Relaxed structures: Sn2Ge3SSe4

Biaxial strain was applied to Sn2Ge3SSe4 in the (001) plane. Positive strain is tensile. Indices refer to the conventional cell of the ordered crystal (Cm). The atoms and the rest of the lattice relaxed, so that the only stress is the imposed one.

Sn2Ge3SSe4 (Cm), unstable to distortion according to a learned potential, relaxed in PBEsol (VASP):
{"group": "Cm", "cell": {"a": 12.746, "b": 5.715, "c": 8.996, "beta": 134.66}, "sites": [["Ge", "2a", 0.0954, 0.5, 0.3883], ["Ge", "2a", 0.3748, 0, 0.5775], ["Ge", "2a", 0.4889, 0.5, 0.9878], ["S", "2a", 0.116, 0, 0.4083], ["Se", "2a", 0.0076, 0.5, 0.0141], ["Se", "2a", 0.212, 0.5, 0.804], ["Se", "2a", 0.3153, 0, 0.2262], ["Se", "2a", 0.3983, 0.5, 0.6143], ["Sn", "2a", 0.1918, 0, 0.7827], ["Sn", "2a", 0.3, 0.5, 0.1967]]}

Sn2Ge3SSe4 (Cm), -1% biaxial strain in the (001) plane, relaxed in r2SCAN (VASP):
{"group": "Cm", "cell": {"a": 12.58, "b": 5.754, "c": 9.011, "beta": 130.87}, "sites": [["Ge", "2a", 0.0855, 0.5, 0.3742], ["Ge", "2a", 0.3687, 0, 0.5661], ["Ge", "2a", 0.4754, 0.5, 0.9621], ["S", "2a", 0.1246, 0, 0.4236], ["Se", "2a", 0.0142, 0.5, 0.0308], ["Se", "2a", 0.2215, 0.5, 0.8204], ["Se", "2a", 0.3264, 0, 0.243], ["Se", "2a", 0.4049, 0.5, 0.6193], ["Sn", "2a", 0.1855, 0, 0.7702], ["Sn", "2a", 0.2934, 0.5, 0.1903]]}

Sn2Ge3SSe4 (Cm), -1% biaxial strain in the (001) plane, relaxed in PBEsol (VASP):
{"group": "Cm", "cell": {"a": 12.618, "b": 5.658, "c": 8.955, "beta": 134.0}, "sites": [["Ge", "2a", 0.0952, 0.5, 0.3876], ["Ge", "2a", 0.3764, 0, 0.5778], ["Ge", "2a", 0.4891, 0.5, 0.9869], ["S", "2a", 0.1157, 0, 0.409], ["Se", "2a", 0.0079, 0.5, 0.0158], ["Se", "2a", 0.2108, 0.5, 0.8043], ["Se", "2a", 0.3144, 0, 0.227], ["Se", "2a", 0.3982, 0.5, 0.6143], ["Sn", "2a", 0.1915, 0, 0.7809], ["Sn", "2a", 0.3009, 0.5, 0.1965]]}

Sn2Ge3SSe4 (Cm), -0.5% biaxial strain in the (001) plane, relaxed in r2SCAN (VASP):
{"group": "Cm", "cell": {"a": 12.643, "b": 5.783, "c": 9.027, "beta": 131.25}, "sites": [["Ge", "2a", 0.0854, 0.5, 0.3741], ["Ge", "2a", 0.3684, 0, 0.5659], ["Ge", "2a", 0.4753, 0.5, 0.9628], ["S", "2a", 0.1249, 0, 0.4236], ["Se", "2a", 0.014, 0.5, 0.0302], ["Se", "2a", 0.2215, 0.5, 0.8201], ["Se", "2a", 0.3263, 0, 0.2423], ["Se", "2a", 0.4051, 0.5, 0.6199], ["Sn", "2a", 0.1859, 0, 0.7708], ["Sn", "2a", 0.2931, 0.5, 0.1903]]}

Sn2Ge3SSe4 (Cm), -0.5% biaxial strain in the (001) plane, relaxed in PBEsol (VASP):
{"group": "Cm", "cell": {"a": 12.681, "b": 5.686, "c": 8.976, "beta": 134.34}, "sites": [["Ge", "2a", 0.0953, 0.5, 0.3879], ["Ge", "2a", 0.3757, 0, 0.5776], ["Ge", "2a", 0.4891, 0.5, 0.9873], ["S", "2a", 0.1158, 0, 0.4087], ["Se", "2a", 0.0078, 0.5, 0.0151], ["Se", "2a", 0.2113, 0.5, 0.8042], ["Se", "2a", 0.3147, 0, 0.2266], ["Se", "2a", 0.3982, 0.5, 0.6143], ["Sn", "2a", 0.1917, 0, 0.7817], ["Sn", "2a", 0.3005, 0.5, 0.1966]]}

Sn2Ge3SSe4 (Cm), +0.5% biaxial strain in the (001) plane, relaxed in r2SCAN (VASP) (doubtful: the differences between the cells may be largely numerical noise or rounding):
{"group": "Cm", "cell": {"a": 12.767, "b": 5.841, "c": 9.061, "beta": 132.05}, "sites": [["Ge", "2a", 0.0853, 0.5, 0.3744], ["Ge", "2a", 0.3677, 0, 0.566], ["Ge", "2a", 0.4754, 0.5, 0.9638], ["S", "2a", 0.1255, 0, 0.4236], ["Se", "2a", 0.0136, 0.5, 0.0288], ["Se", "2a", 0.2217, 0.5, 0.8194], ["Se", "2a", 0.3259, 0, 0.2407], ["Se", "2a", 0.4053, 0.5, 0.6207], ["Sn", "2a", 0.1869, 0, 0.7725], ["Sn", "2a", 0.2927, 0.5, 0.1903]]}

Sn2Ge3SSe4 (Cm), +0.5% biaxial strain in the (001) plane, relaxed in PBEsol (VASP):
{"group": "Cm", "cell": {"a": 12.755, "b": 5.744, "c": 9.011, "beta": 134.71}, "sites": [["Ge", "2a", 0.095, 0.5, 0.8012], ["Ge", "2a", 0.3737, 0, 0.1695], ["Ge", "2a", 0.4886, 0.5, 0.9887], ["S", "2a", 0.1162, 0, 0.825], ["Se", "2a", 0.0073, 0.5, 0.0021], ["Se", "2a", 0.213, 0.5, 0.6225], ["Se", "2a", 0.3165, 0, 0.4071], ["Se", "2a", 0.3987, 0.5, 0.1834], ["Sn", "2a", 0.1918, 0, 0.5994], ["Sn", "2a", 0.2991, 0.5, 0.4012]]}

Sn2Ge3SSe4 (Cm), +1% biaxial strain in the (001) plane, relaxed in r2SCAN (VASP):
{"group": "Cm", "cell": {"a": 12.83, "b": 5.87, "c": 9.078, "beta": 132.36}, "sites": [["Ge", "2a", 0.085, 0.5, 0.374], ["Ge", "2a", 0.3675, 0, 0.5662], ["Ge", "2a", 0.4752, 0.5, 0.964], ["S", "2a", 0.1259, 0, 0.4237], ["Se", "2a", 0.0135, 0.5, 0.0285], ["Se", "2a", 0.2219, 0.5, 0.8191], ["Se", "2a", 0.3262, 0, 0.2405], ["Se", "2a", 0.4056, 0.5, 0.621], ["Sn", "2a", 0.1871, 0, 0.7729], ["Sn", "2a", 0.2922, 0.5, 0.19]]}

Sn2Ge3SSe4 (Cm), +1% biaxial strain in the (001) plane, relaxed in PBEsol (VASP):
{"group": "Cm", "cell": {"a": 12.701, "b": 5.772, "c": 9.023, "beta": 134.5}, "sites": [["Ge", "2a", 0.0946, 0.5, 0.7988], ["Ge", "2a", 0.3727, 0, 0.1651], ["Ge", "2a", 0.4889, 0.5, 0.9873], ["S", "2a", 0.1159, 0, 0.8264], ["Se", "2a", 0.0066, 0.5, 0.0043], ["Se", "2a", 0.2138, 0.5, 0.626], ["Se", "2a", 0.3182, 0, 0.4116], ["Se", "2a", 0.3993, 0.5, 0.1855], ["Sn", "2a", 0.1919, 0, 0.5967], ["Sn", "2a", 0.2982, 0.5, 0.3985]]}

Sn2Ge3SSe4 (Cm), +1% biaxial strain in the (001) plane, other dimensions held, relaxed in r2SCAN (VASP):
{"group": "Cm", "cell": {"a": 12.832, "b": 5.87, "c": 9.086, "beta": 131.93}, "sites": [["Ge", "2a", 0.0842, 0.5, 0.373], ["Ge", "2a", 0.3672, 0, 0.5655], ["Ge", "2a", 0.4741, 0.5, 0.9623], ["S", "2a", 0.1266, 0, 0.4248], ["Se", "2a", 0.014, 0.5, 0.0298], ["Se", "2a", 0.2227, 0.5, 0.8204], ["Se", "2a", 0.3272, 0, 0.2418], ["Se", "2a", 0.4062, 0.5, 0.6214], ["Sn", "2a", 0.1863, 0, 0.7716], ["Sn", "2a", 0.2915, 0.5, 0.1895]]}

Sn2Ge3SSe4 (Cm), +1% biaxial strain in the (001) plane, other dimensions held, relaxed in PBEsol (VASP):
{"group": "Cm", "cell": {"a": 12.8, "b": 5.772, "c": 9.041, "beta": 134.61}, "sites": [["Ge", "2a", 0.0942, 0.5, 0.8001], ["Ge", "2a", 0.372, 0, 0.167], ["Ge", "2a", 0.4872, 0.5, 0.9879], ["S", "2a", 0.1169, 0, 0.8254], ["Se", "2a", 0.0076, 0.5, 0.0025], ["Se", "2a", 0.2145, 0.5, 0.6245], ["Se", "2a", 0.3185, 0, 0.4096], ["Se", "2a", 0.3996, 0.5, 0.1848], ["Sn", "2a", 0.1916, 0, 0.5988], ["Sn", "2a", 0.2979, 0.5, 0.3994]]}
